Relaxed structures: MgZn4S3Se2

A uniaxial stress strained MgZn4S3Se2 along [1-100]. Positive strain is tensile. Indices refer to the conventional cell of the ordered crystal (R3m). The atoms and the rest of the lattice relaxed, so that the only stress is the imposed one.

MgZn4S3Se2 (R3m), relaxed in PBEsol (our DFT code):
{"group": "R3m", "cell": {"a": 3.904, "c": 47.972}, "sites": [["Mg", "3a", 0, 0, 0.7344], ["S", "3a", 0, 0, 0.05], ["S", "3a", 0, 0, 0.5159], ["S", "3a", 0, 0, 0.7856], ["Se", "3a", 0, 0, 0.3169], ["Se", "3a", 0, 0, 0.9148], ["Zn", "3a", 0, 0, 0.0017], ["Zn", "3a", 0, 0, 0.2661], ["Zn", "3a", 0, 0, 0.4674], ["Zn", "3a", 0, 0, 0.8639]]}

MgZn4S3Se2 (R3m), relaxed in optB88-vdW+U (VASP):
{"group": "R3m", "cell": {"a": 3.933, "c": 48.314}, "sites": [["Mg", "3a", 0, 0, 0.7344], ["S", "3a", 0, 0, 0.0503], ["S", "3a", 0, 0, 0.5157], ["S", "3a", 0, 0, 0.7852], ["Se", "3a", 0, 0, 0.3171], ["Se", "3a", 0, 0, 0.9147], ["Zn", "3a", 0, 0, 0.002], ["Zn", "3a", 0, 0, 0.2662], ["Zn", "3a", 0, 0, 0.4672], ["Zn", "3a", 0, 0, 0.8638]]}

MgZn4S3Se2 (R3m), relaxed in OFR2 (VASP):
{"group": "R3m", "cell": {"a": 3.9, "c": 47.896}, "sites": [["Mg", "3a", 0, 0, 0.2656], ["S", "3a", 0, 0, 0.2148], ["S", "3a", 0, 0, 0.4842], ["S", "3a", 0, 0, 0.9496], ["Se", "3a", 0, 0, 0.0853], ["Se", "3a", 0, 0, 0.683], ["Zn", "3a", 0, 0, 0.1362], ["Zn", "3a", 0, 0, 0.5329], ["Zn", "3a", 0, 0, 0.7339], ["Zn", "3a", 0, 0, 0.998]]}

MgZn4S3Se2 (R3m), relaxed in HSE06 (our DFT code):
{"group": "R3m", "cell": {"a": 3.946, "c": 48.433}, "sites": [["Mg", "3a", 0, 0, 0.2657], ["S", "3a", 0, 0, 0.215], ["S", "3a", 0, 0, 0.4843], ["S", "3a", 0, 0, 0.9495], ["Se", "3a", 0, 0, 0.0851], ["Se", "3a", 0, 0, 0.6828], ["Zn", "3a", 0, 0, 0.1362], ["Zn", "3a", 0, 0, 0.5329], ["Zn", "3a", 0, 0, 0.7337], ["Zn", "3a", 0, 0, 0.998]]}

MgZn4S3Se2 (R3m), relaxed in PBEsol+D3(BJ) (SIESTA):
{"group": "R3m", "cell": {"a": 3.905, "c": 47.942}, "sites": [["Mg", "3a", 0, 0, 0.7345], ["S", "3a", 0, 0, 0.0503], ["S", "3a", 0, 0, 0.5159], ["S", "3a", 0, 0, 0.7855], ["Se", "3a", 0, 0, 0.317], ["Se", "3a", 0, 0, 0.9145], ["Zn", "3a", 0, 0, 0.002], ["Zn", "3a", 0, 0, 0.2662], ["Zn", "3a", 0, 0, 0.4674], ["Zn", "3a", 0, 0, 0.8636]]}

MgZn4S3Se2 (R3m), +1.2% uniaxial strain along [1-100], relaxed in PBEsol (our DFT code):
{"group": "Cm", "cell": {"a": 6.844, "b": 3.886, "c": 16.11, "beta": 98.06}, "sites": [["Mg", "2a", 0.2349, 0.5, 0.203], ["S", "2a", 0.0203, 0.5, 0.548], ["S", "2a", 0.0483, 0, 0.1502], ["S", "2a", 0.2864, 0.5, 0.3568], ["Se", "2a", 0.3124, 0, 0.951], ["Se", "2a", 0.4153, 0.5, 0.7445], ["Zn", "2a", 0.264, 0, 0.7982], ["Zn", "2a", 0.3661, 0.5, 0.5914], ["Zn", "2a", 0.4697, 0, 0.402], ["Zn", "2a", 0.4992, 0.5, 0.005]]}

MgZn4S3Se2 (R3m), +1.2% uniaxial strain along [1-100], relaxed in r2SCAN (our DFT code):
{"group": "Cm", "cell": {"a": 6.881, "b": 3.907, "c": 16.188, "beta": 98.06}, "sites": [["Mg", "2a", 0.2346, 0.5, 0.2026], ["S", "2a", 0.0203, 0.5, 0.5477], ["S", "2a", 0.0484, 0, 0.1509], ["S", "2a", 0.2863, 0.5, 0.3559], ["Se", "2a", 0.3124, 0, 0.9513], ["Se", "2a", 0.4153, 0.5, 0.7447], ["Zn", "2a", 0.2641, 0, 0.7984], ["Zn", "2a", 0.3663, 0.5, 0.5915], ["Zn", "2a", 0.4697, 0, 0.4016], ["Zn", "2a", 0.4991, 0.5, 0.0054]]}

MgZn4S3Se2 (R3m), +1.2% uniaxial strain along [1-100], relaxed in HSE06 (our DFT code):
{"group": "Cm", "cell": {"a": 6.916, "b": 3.928, "c": 16.266, "beta": 98.06}, "sites": [["Mg", "2a", 0.2346, 0.5, 0.2025], ["S", "2a", 0.02, 0.5, 0.5473], ["S", "2a", 0.0488, 0, 0.1517], ["S", "2a", 0.2861, 0.5, 0.3552], ["Se", "2a", 0.3127, 0, 0.9518], ["Se", "2a", 0.4153, 0.5, 0.7448], ["Zn", "2a", 0.2642, 0, 0.7986], ["Zn", "2a", 0.3662, 0.5, 0.5913], ["Zn", "2a", 0.4695, 0, 0.401], ["Zn", "2a", 0.4994, 0.5, 0.0059]]}

MgZn4S3Se2 (R3m), +1.2% uniaxial strain along [1-100], relaxed in PBEsol+D3(BJ) (SIESTA):
{"group": "Cm", "cell": {"a": 6.844, "b": 3.887, "c": 16.094, "beta": 98.07}, "sites": [["Mg", "2a", 0.2349, 0.5, 0.2032], ["S", "2a", 0.0202, 0.5, 0.5478], ["S", "2a", 0.0485, 0, 0.1512], ["S", "2a", 0.2862, 0.5, 0.3567], ["Se", "2a", 0.3122, 0, 0.9512], ["Se", "2a", 0.4157, 0.5, 0.7439], ["Zn", "2a", 0.2646, 0, 0.7982], ["Zn", "2a", 0.3655, 0.5, 0.5904], ["Zn", "2a", 0.4697, 0, 0.4018], ["Zn", "2a", 0.4993, 0.5, 0.0057]]}

MgZn4S3Se2 (R3m), +2.4% uniaxial strain along [1-100], relaxed in PBEsol (our DFT code):
{"group": "Cm", "cell": {"a": 6.925, "b": 3.868, "c": 16.07, "beta": 98.1}, "sites": [["Mg", "2a", 0.2353, 0.5, 0.2027], ["S", "2a", 0.0245, 0.5, 0.5481], ["S", "2a", 0.0467, 0, 0.1505], ["S", "2a", 0.2873, 0.5, 0.357], ["Se", "2a", 0.3081, 0, 0.9512], ["Se", "2a", 0.4158, 0.5, 0.7447], ["Zn", "2a", 0.2621, 0, 0.7979], ["Zn", "2a", 0.3684, 0.5, 0.5912], ["Zn", "2a", 0.4719, 0, 0.4017], ["Zn", "2a", 0.4967, 0.5, 0.0049]]}

MgZn4S3Se2 (R3m), +2.4% uniaxial strain along [1-100], relaxed in r2SCAN (our DFT code):
{"group": "Cm", "cell": {"a": 6.963, "b": 3.89, "c": 16.148, "beta": 98.1}, "sites": [["Mg", "2a", 0.2349, 0.5, 0.2024], ["S", "2a", 0.0244, 0.5, 0.5478], ["S", "2a", 0.0469, 0, 0.1511], ["S", "2a", 0.2873, 0.5, 0.356], ["Se", "2a", 0.3082, 0, 0.9516], ["Se", "2a", 0.4157, 0.5, 0.745], ["Zn", "2a", 0.2621, 0, 0.7981], ["Zn", "2a", 0.3686, 0.5, 0.5913], ["Zn", "2a", 0.4719, 0, 0.4014], ["Zn", "2a", 0.4966, 0.5, 0.0052]]}

MgZn4S3Se2 (R3m), +2.4% uniaxial strain along [1-100], relaxed in HSE06 (our DFT code):
{"group": "Cm", "cell": {"a": 6.998, "b": 3.91, "c": 16.227, "beta": 98.1}, "sites": [["Mg", "2a", 0.2349, 0.5, 0.2023], ["S", "2a", 0.024, 0.5, 0.5474], ["S", "2a", 0.0472, 0, 0.1519], ["S", "2a", 0.287, 0.5, 0.3553], ["Se", "2a", 0.3086, 0, 0.9521], ["Se", "2a", 0.4157, 0.5, 0.745], ["Zn", "2a", 0.2623, 0, 0.7983], ["Zn", "2a", 0.3684, 0.5, 0.5911], ["Zn", "2a", 0.4716, 0, 0.4008], ["Zn", "2a", 0.497, 0.5, 0.0057]]}

MgZn4S3Se2 (R3m), +2.4% uniaxial strain along [1-100], relaxed in PBEsol+D3(BJ) (SIESTA):
{"group": "Cm", "cell": {"a": 6.925, "b": 3.865, "c": 16.052, "beta": 98.1}, "sites": [["Mg", "2a", 0.235, 0.5, 0.203], ["S", "2a", 0.0248, 0.5, 0.548], ["S", "2a", 0.0464, 0, 0.1515], ["S", "2a", 0.2876, 0.5, 0.3568], ["Se", "2a", 0.3072, 0, 0.9514], ["Se", "2a", 0.4162, 0.5, 0.744], ["Zn", "2a", 0.2625, 0, 0.798], ["Zn", "2a", 0.3678, 0.5, 0.5901], ["Zn", "2a", 0.4727, 0, 0.4016], ["Zn", "2a", 0.4964, 0.5, 0.0056]]}

MgZn4S3Se2 (R3m), +3.6% uniaxial strain along [1-100], relaxed in PBEsol (our DFT code):
{"group": "Cm", "cell": {"a": 7.006, "b": 3.852, "c": 16.027, "beta": 98.14}, "sites": [["Mg", "2a", 0.2356, 0.5, 0.2024], ["S", "2a", 0.0284, 0.5, 0.5483], ["S", "2a", 0.0452, 0, 0.1508], ["S", "2a", 0.2882, 0.5, 0.3571], ["Se", "2a", 0.3041, 0, 0.9515], ["Se", "2a", 0.4162, 0.5, 0.745], ["Zn", "2a", 0.2603, 0, 0.7977], ["Zn", "2a", 0.3706, 0.5, 0.591], ["Zn", "2a", 0.4738, 0, 0.4015], ["Zn", "2a", 0.4943, 0.5, 0.0047]]}

MgZn4S3Se2 (R3m), +3.6% uniaxial strain along [1-100], relaxed in optB88-vdW+U (VASP):
{"group": "Cm", "cell": {"a": 7.057, "b": 3.881, "c": 16.143, "beta": 98.15}, "sites": [["Mg", "2a", 0.2352, 0.5, 0.2023], ["S", "2a", 0.0282, 0.5, 0.5476], ["S", "2a", 0.0455, 0, 0.1518], ["S", "2a", 0.2881, 0.5, 0.356], ["Se", "2a", 0.3043, 0, 0.9521], ["Se", "2a", 0.416, 0.5, 0.7448], ["Zn", "2a", 0.2604, 0, 0.7979], ["Zn", "2a", 0.371, 0.5, 0.5907], ["Zn", "2a", 0.4735, 0, 0.4011], ["Zn", "2a", 0.4944, 0.5, 0.0057]]}

MgZn4S3Se2 (R3m), +3.6% uniaxial strain along [1-100], relaxed in r2SCAN (our DFT code):
{"group": "Cm", "cell": {"a": 7.044, "b": 3.874, "c": 16.107, "beta": 98.15}, "sites": [["Mg", "2a", 0.2353, 0.5, 0.2021], ["S", "2a", 0.0282, 0.5, 0.548], ["S", "2a", 0.0455, 0, 0.1514], ["S", "2a", 0.2882, 0.5, 0.3562], ["Se", "2a", 0.3043, 0, 0.9519], ["Se", "2a", 0.4161, 0.5, 0.7452], ["Zn", "2a", 0.2603, 0, 0.7979], ["Zn", "2a", 0.3708, 0.5, 0.5911], ["Zn", "2a", 0.4737, 0, 0.4012], ["Zn", "2a", 0.4943, 0.5, 0.005]]}

MgZn4S3Se2 (R3m), +3.6% uniaxial strain along [1-100], relaxed in OFR2 (VASP):
{"group": "Cm", "cell": {"a": 6.997, "b": 3.848, "c": 16.0, "beta": 98.15}, "sites": [["Mg", "2a", 0.234, 0.5, 0.2022], ["S", "2a", 0.0293, 0.5, 0.5478], ["S", "2a", 0.0442, 0, 0.152], ["S", "2a", 0.2877, 0.5, 0.356], ["Se", "2a", 0.3038, 0, 0.952], ["Se", "2a", 0.4171, 0.5, 0.7452], ["Zn", "2a", 0.2611, 0, 0.7978], ["Zn", "2a", 0.3718, 0.5, 0.5911], ["Zn", "2a", 0.4736, 0, 0.4005], ["Zn", "2a", 0.4942, 0.5, 0.0055]]}

MgZn4S3Se2 (R3m), +3.6% uniaxial strain along [1-100], relaxed in HSE06 (our DFT code):
{"group": "Cm", "cell": {"a": 7.08, "b": 3.894, "c": 16.185, "beta": 98.15}, "sites": [["Mg", "2a", 0.2352, 0.5, 0.202], ["S", "2a", 0.0277, 0.5, 0.5476], ["S", "2a", 0.0458, 0, 0.1522], ["S", "2a", 0.2879, 0.5, 0.3555], ["Se", "2a", 0.3048, 0, 0.9523], ["Se", "2a", 0.4161, 0.5, 0.7452], ["Zn", "2a", 0.2605, 0, 0.7981], ["Zn", "2a", 0.3705, 0.5, 0.5909], ["Zn", "2a", 0.4734, 0, 0.4006], ["Zn", "2a", 0.4947, 0.5, 0.0055]]}

MgZn4S3Se2 (R3m), +3.6% uniaxial strain along [1-100], relaxed in PBEsol+D3(BJ) (SIESTA):
{"group": "Cm", "cell": {"a": 7.006, "b": 3.848, "c": 16.001, "beta": 98.15}, "sites": [["Mg", "2a", 0.2354, 0.5, 0.2027], ["S", "2a", 0.029, 0.5, 0.5483], ["S", "2a", 0.0449, 0, 0.1519], ["S", "2a", 0.2883, 0.5, 0.3571], ["Se", "2a", 0.303, 0, 0.9517], ["Se", "2a", 0.4169, 0.5, 0.7443], ["Zn", "2a", 0.2607, 0, 0.7977], ["Zn", "2a", 0.3698, 0.5, 0.5897], ["Zn", "2a", 0.4747, 0, 0.4014], ["Zn", "2a", 0.494, 0.5, 0.0054]]}

MgZn4S3Se2 (R3m), +3.6% uniaxial strain along [1-100], other dimensions held, relaxed in PBEsol (our DFT code):
{"group": "Cm", "cell": {"a": 7.006, "b": 3.904, "c": 16.16, "beta": 98.31}, "sites": [["Mg", "2a", 0.2354, 0.5, 0.2023], ["S", "2a", 0.0247, 0.5, 0.5483], ["S", "2a", 0.0466, 0, 0.1505], ["S", "2a", 0.2871, 0.5, 0.357], ["Se", "2a", 0.3078, 0, 0.9514], ["Se", "2a", 0.4159, 0.5, 0.7451], ["Zn", "2a", 0.2622, 0, 0.7978], ["Zn", "2a", 0.369, 0.5, 0.5912], ["Zn", "2a", 0.4715, 0, 0.4018], ["Zn", "2a", 0.4965, 0.5, 0.0046]]}

MgZn4S3Se2 (R3m), +3.6% uniaxial strain along [1-100], other dimensions held, relaxed in r2SCAN (our DFT code):
{"group": "Cm", "cell": {"a": 7.044, "b": 3.926, "c": 16.236, "beta": 98.32}, "sites": [["Mg", "2a", 0.2352, 0.5, 0.202], ["S", "2a", 0.0245, 0.5, 0.548], ["S", "2a", 0.0469, 0, 0.1511], ["S", "2a", 0.287, 0.5, 0.3561], ["Se", "2a", 0.3079, 0, 0.9518], ["Se", "2a", 0.4158, 0.5, 0.7453], ["Zn", "2a", 0.2623, 0, 0.798], ["Zn", "2a", 0.3691, 0.5, 0.5913], ["Zn", "2a", 0.4714, 0, 0.4015], ["Zn", "2a", 0.4965, 0.5, 0.005]]}

MgZn4S3Se2 (R3m), +3.6% uniaxial strain along [1-100], other dimensions held, relaxed in HSE06 (our DFT code):
{"group": "Cm", "cell": {"a": 7.08, "b": 3.946, "c": 16.316, "beta": 98.32}, "sites": [["Mg", "2a", 0.2351, 0.5, 0.2019], ["S", "2a", 0.0241, 0.5, 0.5476], ["S", "2a", 0.0472, 0, 0.1519], ["S", "2a", 0.2868, 0.5, 0.3554], ["Se", "2a", 0.3083, 0, 0.9523], ["Se", "2a", 0.4158, 0.5, 0.7453], ["Zn", "2a", 0.2624, 0, 0.7982], ["Zn", "2a", 0.3689, 0.5, 0.5911], ["Zn", "2a", 0.4711, 0, 0.4009], ["Zn", "2a", 0.4969, 0.5, 0.0055]]}

MgZn4S3Se2 (R3m), +3.6% uniaxial strain along [1-100], other dimensions held, relaxed in PBEsol+D3(BJ) (SIESTA):
{"group": "Cm", "cell": {"a": 7.006, "b": 3.904, "c": 16.15, "beta": 98.31}, "sites": [["Mg", "2a", 0.2358, 0.5, 0.2025], ["S", "2a", 0.0249, 0.5, 0.5482], ["S", "2a", 0.047, 0, 0.1514], ["S", "2a", 0.2865, 0.5, 0.3569], ["Se", "2a", 0.3073, 0, 0.9517], ["Se", "2a", 0.4164, 0.5, 0.7446], ["Zn", "2a", 0.2626, 0, 0.7978], ["Zn", "2a", 0.3684, 0.5, 0.5902], ["Zn", "2a", 0.4712, 0, 0.4016], ["Zn", "2a", 0.4966, 0.5, 0.0051]]}
